Relaxed structures: Sn4GeS4Se6

In Sn4GeS4Se6, every Ge atom was replaced by Si, Ti, Zr or Hf. Each began in the structure of Sn4GeS4Se6, and the atoms and the lattice relaxed within its symmetry.

Sn4GeS4Se6 (P3m1), relaxed in optB88-vdW (CP2K):
{"group": "P3m1", "cell": {"a": 3.822, "c": 29.778}, "sites": [["Ge", "1a", 0, 0, 0.2019], ["S", "1b", "1/3", "2/3", 0.2475], ["S", "1b", "1/3", "2/3", 0.6552], ["S", "1b", "1/3", "2/3", 0.8564], ["S", "1c", "2/3", "1/3", 0.947], ["Se", "1b", "1/3", "2/3", 0.0514], ["Se", "1b", "1/3", "2/3", 0.4474], ["Se", "1c", "2/3", "1/3", 0.1522], ["Se", "1c", "2/3", "1/3", 0.3373], ["Se", "1c", "2/3", "1/3", 0.5506], ["Se", "1c", "2/3", "1/3", 0.7521], ["Sn", "1a", 0, 0, 0.3922], ["Sn", "1a", 0, 0, 0.6053], ["Sn", "1a", 0, 0, 0.8067], ["Sn", "1a", 0, 0, 0.9966]]}

Sn4SiS4Se6 (P3m1), relaxed in r2SCAN+D3(BJ) (our DFT code):
{"group": "P3m1", "cell": {"a": 3.687, "c": 30.52}, "sites": [["S", "1b", "1/3", "2/3", 0.2407], ["S", "1b", "1/3", "2/3", 0.6515], ["S", "1b", "1/3", "2/3", 0.8535], ["S", "1c", "2/3", "1/3", 0.9516], ["Se", "1b", "1/3", "2/3", 0.0522], ["Se", "1b", "1/3", "2/3", 0.4468], ["Se", "1c", "2/3", "1/3", 0.1562], ["Se", "1c", "2/3", "1/3", 0.3408], ["Se", "1c", "2/3", "1/3", 0.5508], ["Se", "1c", "2/3", "1/3", 0.7529], ["Si", "1a", 0, 0, 0.2006], ["Sn", "1a", 0, 0, 0.3937], ["Sn", "1a", 0, 0, 0.6037], ["Sn", "1a", 0, 0, 0.8057], ["Sn", "1a", 0, 0, 0.9993]]}

Sn4SiS4Se6 (P3m1), relaxed in rVV10 (our DFT code):
{"group": "P3m1", "cell": {"a": 3.778, "c": 29.957}, "sites": [["S", "1b", "1/3", "2/3", 0.2427], ["S", "1b", "1/3", "2/3", 0.6538], ["S", "1b", "1/3", "2/3", 0.8557], ["S", "1c", "2/3", "1/3", 0.9492], ["Se", "1b", "1/3", "2/3", 0.0539], ["Se", "1b", "1/3", "2/3", 0.4485], ["Se", "1c", "2/3", "1/3", 0.155], ["Se", "1c", "2/3", "1/3", 0.3379], ["Se", "1c", "2/3", "1/3", 0.549], ["Se", "1c", "2/3", "1/3", 0.7511], ["Si", "1a", 0, 0, 0.2011], ["Sn", "1a", 0, 0, 0.3931], ["Sn", "1a", 0, 0, 0.6041], ["Sn", "1a", 0, 0, 0.806], ["Sn", "1a", 0, 0, 0.9987]]}

Sn4SiS4Se6 (P3m1), relaxed in optB88-vdW (CP2K):
{"group": "P3m1", "cell": {"a": 3.783, "c": 30.048}, "sites": [["S", "1b", "1/3", "2/3", 0.2426], ["S", "1b", "1/3", "2/3", 0.655], ["S", "1b", "1/3", "2/3", 0.8565], ["S", "1c", "2/3", "1/3", 0.9478], ["Se", "1b", "1/3", "2/3", 0.052], ["Se", "1b", "1/3", "2/3", 0.4474], ["Se", "1c", "2/3", "1/3", 0.1551], ["Se", "1c", "2/3", "1/3", 0.3376], ["Se", "1c", "2/3", "1/3", 0.5507], ["Se", "1c", "2/3", "1/3", 0.7524], ["Si", "1a", 0, 0, 0.201], ["Sn", "1a", 0, 0, 0.3924], ["Sn", "1a", 0, 0, 0.6053], ["Sn", "1a", 0, 0, 0.8069], ["Sn", "1a", 0, 0, 0.9973]]}

Sn4TiS4Se6 (P3m1), relaxed in r2SCAN+D3(BJ) (our DFT code):
{"group": "P3m1", "cell": {"a": 3.714, "c": 30.384}, "sites": [["S", "1b", "1/3", "2/3", 0.2418], ["S", "1b", "1/3", "2/3", 0.6518], ["S", "1b", "1/3", "2/3", 0.8535], ["S", "1c", "2/3", "1/3", 0.9512], ["Se", "1b", "1/3", "2/3", 0.0517], ["Se", "1b", "1/3", "2/3", 0.4472], ["Se", "1c", "2/3", "1/3", 0.1524], ["Se", "1c", "2/3", "1/3", 0.3413], ["Se", "1c", "2/3", "1/3", 0.5513], ["Se", "1c", "2/3", "1/3", 0.7531], ["Sn", "1a", 0, 0, 0.3942], ["Sn", "1a", 0, 0, 0.6041], ["Sn", "1a", 0, 0, 0.8058], ["Sn", "1a", 0, 0, 0.9989], ["Ti", "1a", 0, 0, 0.2017]]}

Sn4TiS4Se6 (P3m1), relaxed in rVV10 (our DFT code):
{"group": "P3m1", "cell": {"a": 3.797, "c": 29.916}, "sites": [["S", "1b", "1/3", "2/3", 0.2415], ["S", "1b", "1/3", "2/3", 0.6544], ["S", "1b", "1/3", "2/3", 0.8557], ["S", "1c", "2/3", "1/3", 0.9484], ["Se", "1b", "1/3", "2/3", 0.0528], ["Se", "1b", "1/3", "2/3", 0.4501], ["Se", "1c", "2/3", "1/3", 0.1505], ["Se", "1c", "2/3", "1/3", 0.3398], ["Se", "1c", "2/3", "1/3", 0.5499], ["Se", "1c", "2/3", "1/3", 0.7513], ["Sn", "1a", 0, 0, 0.3949], ["Sn", "1a", 0, 0, 0.6048], ["Sn", "1a", 0, 0, 0.8062], ["Sn", "1a", 0, 0, 0.9978], ["Ti", "1a", 0, 0, 0.2016]]}

Sn4TiS4Se6 (P3m1), relaxed in optB88-vdW (CP2K):
{"group": "P3m1", "cell": {"a": 3.801, "c": 30.045}, "sites": [["S", "1b", "1/3", "2/3", 0.2409], ["S", "1b", "1/3", "2/3", 0.6557], ["S", "1b", "1/3", "2/3", 0.8563], ["S", "1c", "2/3", "1/3", 0.9468], ["Se", "1b", "1/3", "2/3", 0.0506], ["Se", "1b", "1/3", "2/3", 0.4493], ["Se", "1c", "2/3", "1/3", 0.151], ["Se", "1c", "2/3", "1/3", 0.3399], ["Se", "1c", "2/3", "1/3", 0.5517], ["Se", "1c", "2/3", "1/3", 0.7525], ["Sn", "1a", 0, 0, 0.3946], ["Sn", "1a", 0, 0, 0.6062], ["Sn", "1a", 0, 0, 0.8069], ["Sn", "1a", 0, 0, 0.9961], ["Ti", "1a", 0, 0, 0.2014]]}

Sn4ZrS4Se6 (P3m1), relaxed in rVV10 (our DFT code):
{"group": "P3m1", "cell": {"a": 3.838, "c": 30.013}, "sites": [["S", "1b", "1/3", "2/3", 0.246], ["S", "1b", "1/3", "2/3", 0.6556], ["S", "1b", "1/3", "2/3", 0.8537], ["S", "1c", "2/3", "1/3", 0.9443], ["Se", "1b", "1/3", "2/3", 0.0475], ["Se", "1b", "1/3", "2/3", 0.4541], ["Se", "1c", "2/3", "1/3", 0.1465], ["Se", "1c", "2/3", "1/3", 0.345], ["Se", "1c", "2/3", "1/3", 0.5522], ["Se", "1c", "2/3", "1/3", 0.7505], ["Sn", "1a", 0, 0, 0.3995], ["Sn", "1a", 0, 0, 0.6066], ["Sn", "1a", 0, 0, 0.8047], ["Sn", "1a", 0, 0, 0.9932], ["Zr", "1a", 0, 0, 0.2006]]}

Sn4ZrS4Se6 (P3m1), relaxed in optB88-vdW (CP2K):
{"group": "P3m1", "cell": {"a": 3.842, "c": 30.137}, "sites": [["S", "1b", "1/3", "2/3", 0.2453], ["S", "1b", "1/3", "2/3", 0.6569], ["S", "1b", "1/3", "2/3", 0.8545], ["S", "1c", "2/3", "1/3", 0.9427], ["Se", "1b", "1/3", "2/3", 0.0454], ["Se", "1b", "1/3", "2/3", 0.4532], ["Se", "1c", "2/3", "1/3", 0.147], ["Se", "1c", "2/3", "1/3", 0.3449], ["Se", "1c", "2/3", "1/3", 0.554], ["Se", "1c", "2/3", "1/3", 0.7518], ["Sn", "1a", 0, 0, 0.399], ["Sn", "1a", 0, 0, 0.6079], ["Sn", "1a", 0, 0, 0.8056], ["Sn", "1a", 0, 0, 0.9915], ["Zr", "1a", 0, 0, 0.2004]]}

Sn4HfS4Se6 (P3m1), relaxed in r2SCAN+D3(BJ) (our DFT code):
{"group": "P3m1", "cell": {"a": 3.748, "c": 30.589}, "sites": [["Hf", "1a", 0, 0, 0.2007], ["S", "1b", "1/3", "2/3", 0.2451], ["S", "1b", "1/3", "2/3", 0.6527], ["S", "1b", "1/3", "2/3", 0.8515], ["S", "1c", "2/3", "1/3", 0.9476], ["Se", "1b", "1/3", "2/3", 0.0467], ["Se", "1b", "1/3", "2/3", 0.4509], ["Se", "1c", "2/3", "1/3", 0.149], ["Se", "1c", "2/3", "1/3", 0.3464], ["Se", "1c", "2/3", "1/3", 0.5536], ["Se", "1c", "2/3", "1/3", 0.7524], ["Sn", "1a", 0, 0, 0.3986], ["Sn", "1a", 0, 0, 0.6056], ["Sn", "1a", 0, 0, 0.8045], ["Sn", "1a", 0, 0, 0.9946]]}

Sn4HfS4Se6 (P3m1), relaxed in rVV10 (our DFT code):
{"group": "P3m1", "cell": {"a": 3.83, "c": 30.096}, "sites": [["Hf", "1a", 0, 0, 0.2006], ["S", "1b", "1/3", "2/3", 0.2455], ["S", "1b", "1/3", "2/3", 0.6555], ["S", "1b", "1/3", "2/3", 0.8535], ["S", "1c", "2/3", "1/3", 0.9442], ["Se", "1b", "1/3", "2/3", 0.0473], ["Se", "1b", "1/3", "2/3", 0.4542], ["Se", "1c", "2/3", "1/3", 0.1474], ["Se", "1c", "2/3", "1/3", 0.3452], ["Se", "1c", "2/3", "1/3", 0.5523], ["Se", "1c", "2/3", "1/3", 0.7505], ["Sn", "1a", 0, 0, 0.3996], ["Sn", "1a", 0, 0, 0.6066], ["Sn", "1a", 0, 0, 0.8046], ["Sn", "1a", 0, 0, 0.993]]}

Sn4HfS4Se6 (P3m1), relaxed in optB88-vdW (CP2K):
{"group": "P3m1", "cell": {"a": 3.831, "c": 30.235}, "sites": [["Hf", "1a", 0, 0, 0.1999], ["S", "1b", "1/3", "2/3", 0.2439], ["S", "1b", "1/3", "2/3", 0.657], ["S", "1b", "1/3", "2/3", 0.8546], ["S", "1c", "2/3", "1/3", 0.9429], ["Se", "1b", "1/3", "2/3", 0.0455], ["Se", "1b", "1/3", "2/3", 0.4531], ["Se", "1c", "2/3", "1/3", 0.1478], ["Se", "1c", "2/3", "1/3", 0.3449], ["Se", "1c", "2/3", "1/3", 0.5542], ["Se", "1c", "2/3", "1/3", 0.7521], ["Sn", "1a", 0, 0, 0.3989], ["Sn", "1a", 0, 0, 0.608], ["Sn", "1a", 0, 0, 0.8058], ["Sn", "1a", 0, 0, 0.9916]]}

Sn4HfS4Se6 (P3m1), held on the lattice of Sn4GeS4Se6, relaxed in r2SCAN+D3(BJ) (our DFT code):
{"group": "P3m1", "cell": {"a": 3.715, "c": 30.452}, "sites": [["Hf", "1a", 0, 0, 0.2008], ["S", "1b", "1/3", "2/3", 0.2459], ["S", "1b", "1/3", "2/3", 0.6531], ["S", "1b", "1/3", "2/3", 0.852], ["S", "1c", "2/3", "1/3", 0.9473], ["Se", "1b", "1/3", "2/3", 0.0474], ["Se", "1b", "1/3", "2/3", 0.4513], ["Se", "1c", "2/3", "1/3", 0.1485], ["Se", "1c", "2/3", "1/3", 0.3458], ["Se", "1c", "2/3", "1/3", 0.5529], ["Se", "1c", "2/3", "1/3", 0.7519], ["Sn", "1a", 0, 0, 0.3985], ["Sn", "1a", 0, 0, 0.6055], ["Sn", "1a", 0, 0, 0.8044], ["Sn", "1a", 0, 0, 0.9948]]}

Sn4HfS4Se6 (P3m1), held on the lattice of Sn4GeS4Se6, relaxed in rVV10 (our DFT code):
{"group": "P3m1", "cell": {"a": 3.816, "c": 29.683}, "sites": [["Hf", "1a", 0, 0, 0.2006], ["S", "1b", "1/3", "2/3", 0.2462], ["S", "1b", "1/3", "2/3", 0.6563], ["S", "1b", "1/3", "2/3", 0.8543], ["S", "1c", "2/3", "1/3", 0.9434], ["Se", "1b", "1/3", "2/3", 0.0478], ["Se", "1b", "1/3", "2/3", 0.4549], ["Se", "1c", "2/3", "1/3", 0.1466], ["Se", "1c", "2/3", "1/3", 0.3445], ["Se", "1c", "2/3", "1/3", 0.5516], ["Se", "1c", "2/3", "1/3", 0.7498], ["Sn", "1a", 0, 0, 0.3996], ["Sn", "1a", 0, 0, 0.6067], ["Sn", "1a", 0, 0, 0.8047], ["Sn", "1a", 0, 0, 0.9929]]}

Sn4HfS4Se6 (P3m1), held on the lattice of Sn4GeS4Se6, relaxed in optB88-vdW (CP2K):
{"group": "P3m1", "cell": {"a": 3.822, "c": 29.788}, "sites": [["Hf", "1a", 0, 0, 0.2001], ["S", "1b", "1/3", "2/3", 0.2448], ["S", "1b", "1/3", "2/3", 0.6574], ["S", "1b", "1/3", "2/3", 0.8551], ["S", "1c", "2/3", "1/3", 0.9422], ["Se", "1b", "1/3", "2/3", 0.0462], ["Se", "1b", "1/3", "2/3", 0.454], ["Se", "1c", "2/3", "1/3", 0.1472], ["Se", "1c", "2/3", "1/3", 0.3443], ["Se", "1c", "2/3", "1/3", 0.5532], ["Se", "1c", "2/3", "1/3", 0.7512], ["Sn", "1a", 0, 0, 0.3991], ["Sn", "1a", 0, 0, 0.6078], ["Sn", "1a", 0, 0, 0.8056], ["Sn", "1a", 0, 0, 0.9916]]}
